Relaxed structures: NiPtPd8Bi2

Hydrostatic pressure was applied to NiPtPd8Bi2. The atoms and the lattice relaxed at each pressure.

NiPtPd8Bi2 (C2/m), relaxed in r2SCAN+SOC:
{"group": "C2/m", "cell": {"a": 9.347, "b": 8.541, "c": 4.916, "beta": 100.57}, "sites": [["Bi", "4i", 0.2461, 0, 0.7547], ["Ni", "2a", 0, 0, 0], ["Pd", "4g", 0, 0.3255, 0], ["Pd", "4h", 0, 0.1685, 0.5], ["Pd", "8j", 0.2468, 0.163, 0.249], ["Pt", "2d", 0, 0.5, 0.5]]}

NiPtPd8Bi2 (C2/m), at 1.5 GPa, relaxed in r2SCAN:
{"group": "C2/m", "cell": {"a": 9.315, "b": 8.525, "c": 4.898, "beta": 100.57}, "sites": [["Bi", "4i", 0.2467, 0, 0.755], ["Ni", "2a", 0, 0, 0], ["Pd", "4g", 0, 0.3252, 0], ["Pd", "4h", 0, 0.1679, 0.5], ["Pd", "8j", 0.2467, 0.1631, 0.2491], ["Pt", "2d", 0, 0.5, 0.5]]}

NiPtPd8Bi2 (C2/m), at 1.5 GPa, relaxed in PBEsol:
{"group": "C2/m", "cell": {"a": 9.252, "b": 8.472, "c": 4.856, "beta": 100.7}, "sites": [["Bi", "4i", 0.2462, 0, 0.7556], ["Ni", "2a", 0, 0, 0], ["Pd", "4g", 0, 0.3254, 0], ["Pd", "4h", 0, 0.1689, 0.5], ["Pd", "8j", 0.2469, 0.1633, 0.2497], ["Pt", "2d", 0, 0.5, 0.5]]}

NiPtPd8Bi2 (C2/m), at 1.5 GPa, relaxed in r2SCAN+SOC:
{"group": "C2/m", "cell": {"a": 9.319, "b": 8.513, "c": 4.901, "beta": 100.53}, "sites": [["Bi", "4i", 0.2461, 0, 0.755], ["Ni", "2a", 0, 0, 0], ["Pd", "4g", 0, 0.3256, 0], ["Pd", "4h", 0, 0.1683, 0.5], ["Pd", "8j", 0.2468, 0.1632, 0.2491], ["Pt", "2d", 0, 0.5, 0.5]]}

NiPtPd8Bi2 (C2/m), at 1.5 GPa, relaxed in HSE06:
{"group": "C2/m", "cell": {"a": 9.287, "b": 8.531, "c": 4.876, "beta": 100.63}, "sites": [["Bi", "4i", 0.2463, 0, 0.7551], ["Ni", "2a", 0, 0, 0], ["Pd", "4g", 0, 0.3281, 0], ["Pd", "4h", 0, 0.1667, 0.5], ["Pd", "8j", 0.2471, 0.1634, 0.2492], ["Pt", "2d", 0, 0.5, 0.5]]}

NiPtPd8Bi2 (C2/m), at 3 GPa, relaxed in r2SCAN:
{"group": "C2/m", "cell": {"a": 9.289, "b": 8.498, "c": 4.884, "beta": 100.54}, "sites": [["Bi", "4i", 0.2466, 0, 0.7552], ["Ni", "2a", 0, 0, 0], ["Pd", "4g", 0, 0.3253, 0], ["Pd", "4h", 0, 0.1678, 0.5], ["Pd", "8j", 0.2467, 0.1632, 0.2492], ["Pt", "2d", 0, 0.5, 0.5]]}

NiPtPd8Bi2 (C2/m), at 3 GPa, relaxed in PBEsol:
{"group": "C2/m", "cell": {"a": 9.229, "b": 8.449, "c": 4.843, "beta": 100.68}, "sites": [["Bi", "4i", 0.2462, 0, 0.7557], ["Ni", "2a", 0, 0, 0], ["Pd", "4g", 0, 0.3255, 0], ["Pd", "4h", 0, 0.1687, 0.5], ["Pd", "8j", 0.2469, 0.1633, 0.2497], ["Pt", "2d", 0, 0.5, 0.5]]}

NiPtPd8Bi2 (C2/m), at 3 GPa, relaxed in r2SCAN+SOC:
{"group": "C2/m", "cell": {"a": 9.293, "b": 8.486, "c": 4.887, "beta": 100.49}, "sites": [["Bi", "4i", 0.2461, 0, 0.7552], ["Ni", "2a", 0, 0, 0], ["Pd", "4g", 0, 0.3256, 0], ["Pd", "4h", 0, 0.1682, 0.5], ["Pd", "8j", 0.2468, 0.1633, 0.2492], ["Pt", "2d", 0, 0.5, 0.5]]}

NiPtPd8Bi2 (C2/m), at 3 GPa, relaxed in HSE06:
{"group": "C2/m", "cell": {"a": 9.261, "b": 8.499, "c": 4.863, "beta": 100.56}, "sites": [["Bi", "4i", 0.2462, 0, 0.7553], ["Ni", "2a", 0, 0, 0], ["Pd", "4g", 0, 0.3281, 0], ["Pd", "4h", 0, 0.1666, 0.5], ["Pd", "8j", 0.2471, 0.1635, 0.2493], ["Pt", "2d", 0, 0.5, 0.5]]}

NiPtPd8Bi2 (C2/m), at 4.5 GPa, relaxed in r2SCAN:
{"group": "C2/m", "cell": {"a": 9.264, "b": 8.472, "c": 4.871, "beta": 100.51}, "sites": [["Bi", "4i", 0.2466, 0, 0.7554], ["Ni", "2a", 0, 0, 0], ["Pd", "4g", 0, 0.3253, 0], ["Pd", "4h", 0, 0.1677, 0.5], ["Pd", "8j", 0.2467, 0.1633, 0.2492], ["Pt", "2d", 0, 0.5, 0.5]]}

NiPtPd8Bi2 (C2/m), at 4.5 GPa, relaxed in PBEsol:
{"group": "C2/m", "cell": {"a": 9.205, "b": 8.424, "c": 4.831, "beta": 100.64}, "sites": [["Bi", "4i", 0.2461, 0, 0.7559], ["Ni", "2a", 0, 0, 0], ["Pd", "4g", 0, 0.3255, 0], ["Pd", "4h", 0, 0.1686, 0.5], ["Pd", "8j", 0.2469, 0.1634, 0.2498], ["Pt", "2d", 0, 0.5, 0.5]]}

NiPtPd8Bi2 (C2/m), at 4.5 GPa, relaxed in r2SCAN+SOC:
{"group": "C2/m", "cell": {"a": 9.268, "b": 8.46, "c": 4.874, "beta": 100.46}, "sites": [["Bi", "4i", 0.2461, 0, 0.7554], ["Ni", "2a", 0, 0, 0], ["Pd", "4g", 0, 0.3257, 0], ["Pd", "4h", 0, 0.1681, 0.5], ["Pd", "8j", 0.2468, 0.1633, 0.2493], ["Pt", "2d", 0, 0.5, 0.5]]}

NiPtPd8Bi2 (C2/m), at 4.5 GPa, relaxed in HSE06:
{"group": "C2/m", "cell": {"a": 9.234, "b": 8.467, "c": 4.853, "beta": 100.46}, "sites": [["Bi", "4i", 0.2462, 0, 0.7556], ["Ni", "2a", 0, 0, 0], ["Pd", "4g", 0, 0.328, 0], ["Pd", "4h", 0, 0.1666, 0.5], ["Pd", "8j", 0.2471, 0.1636, 0.2494], ["Pt", "2d", 0, 0.5, 0.5]]}

NiPtPd8Bi2 (C2/m), at 6 GPa, relaxed in r2SCAN:
{"group": "C2/m", "cell": {"a": 9.241, "b": 8.447, "c": 4.859, "beta": 100.48}, "sites": [["Bi", "4i", 0.2465, 0, 0.7556], ["Ni", "2a", 0, 0, 0], ["Pd", "4g", 0, 0.3254, 0], ["Pd", "4h", 0, 0.1677, 0.5], ["Pd", "8j", 0.2466, 0.1634, 0.2493], ["Pt", "2d", 0, 0.5, 0.5]]}

NiPtPd8Bi2 (C2/m), at 6 GPa, relaxed in PBEsol:
{"group": "C2/m", "cell": {"a": 9.182, "b": 8.401, "c": 4.82, "beta": 100.61}, "sites": [["Bi", "4i", 0.2461, 0, 0.7561], ["Ni", "2a", 0, 0, 0], ["Pd", "4g", 0, 0.3256, 0], ["Pd", "4h", 0, 0.1685, 0.5], ["Pd", "8j", 0.2469, 0.1635, 0.2498], ["Pt", "2d", 0, 0.5, 0.5]]}

NiPtPd8Bi2 (C2/m), at 6 GPa, relaxed in r2SCAN+SOC:
{"group": "C2/m", "cell": {"a": 9.243, "b": 8.435, "c": 4.861, "beta": 100.43}, "sites": [["Bi", "4i", 0.246, 0, 0.7556], ["Ni", "2a", 0, 0, 0], ["Pd", "4g", 0, 0.3257, 0], ["Pd", "4h", 0, 0.168, 0.5], ["Pd", "8j", 0.2467, 0.1634, 0.2494], ["Pt", "2d", 0, 0.5, 0.5]]}

NiPtPd8Bi2 (C2/m), at 6 GPa, relaxed in HSE06:
{"group": "C2/m", "cell": {"a": 9.209, "b": 8.438, "c": 4.842, "beta": 100.38}, "sites": [["Bi", "4i", 0.2461, 0, 0.7558], ["Ni", "2a", 0, 0, 0], ["Pd", "4g", 0, 0.3279, 0], ["Pd", "4h", 0, 0.1665, 0.5], ["Pd", "8j", 0.2471, 0.1637, 0.2495], ["Pt", "2d", 0, 0.5, 0.5]]}
